RhAgCu2 (P4/mmm)

This crystal was built from NiAgCu2 (P4/mmm; itself made from Cu by substitution) by replacing Ni by Rh.

We optimised the atoms and lattice with plane-wave PBEsol, keeping the symmetry. For comparison we relaxed it with the machine-learned potential MACE-MPA-0.

Computing times, on virtual CPUs of a shared Intel Xeon (Granite Rapids) server
Method | k-points | One run
PBEsol | 10×10×11 | 45 s on 1 CPU
r2SCAN | 10×10×11 | 48 s on 1 CPU
MACE-MPA-0 | n/a | under 1 s on 1 CPU
One run is the wall time to compute the 4-atom cell from scratch, at fixed geometry with those k-points, plus any analysis of its bands, orbitals and charges, which differs between methods.

The cell's proportions changed by 44% as it relaxed. The plasma energy is the unscreened one, from the bands' slopes on the Fermi surface, which was sampled on a fine grid of its own, and not on the k-mesh. It is not the plasmon's energy, which is shifted by transitions between bands. Among metals that have been measured, Drude fits to optical data mostly come within 10% of such values for simple and noble metals. They are up to about 40% lower for transition metals and their compounds, and lower still for strongly correlated ones. The mean over directions is a root mean square. The resistivity is only the part that phonons cause in a perfect, ordered crystal, by the Boltzmann equation with harmonic phonons and no thermal expansion. In tests, half of 39 compounds measured 1.2 to 2 times PBEsol's, in part from their defects. A third measured more, carbides often several times as much, and a few somewhat less. The mean over directions is the inverse of the mean conductivity, and is near a polycrystal's value. A review of the runs doubts the resistivity from phonons at 300 K (mean over directions) from PBEsol, as the k-mesh, or the interpolation on it, may be too coarse.

The crystal is tetragonal (P4/mmm). Its primitive cell in extended XYZ format, in Å:
4
Lattice="4.2839 0 0 0 4.2839 0 0 0 2.8708" pbc="T T T"
Rh 0 0 0
Cu 2.142 0 1.435
Cu 0 2.142 1.435
Ag 2.142 2.142 0

Property | PBEsol | MACE-MPA-0
Formation energy (eV/atom) | 0.116 | 0.109
Volume per atom (Å³) | 13.17 | 14.05
Resistivity from phonons at 300 K (mean over directions), in μΩ cm | 9.26 | n/a
Drude plasma energy (mean over directions), in eV | 5.74 | n/a

It has no band gap in PBEsol, and the states at the Fermi level are mainly Rh d and Cu d.

At 0 K, PBEsol finds no imaginary vibration in a supercell of 108 atoms, though MACE-MPA-0 finds it unstable, with imaginary vibration at the zone centre (down to 25i cm⁻¹). In PBEsol it is unstable against its elements.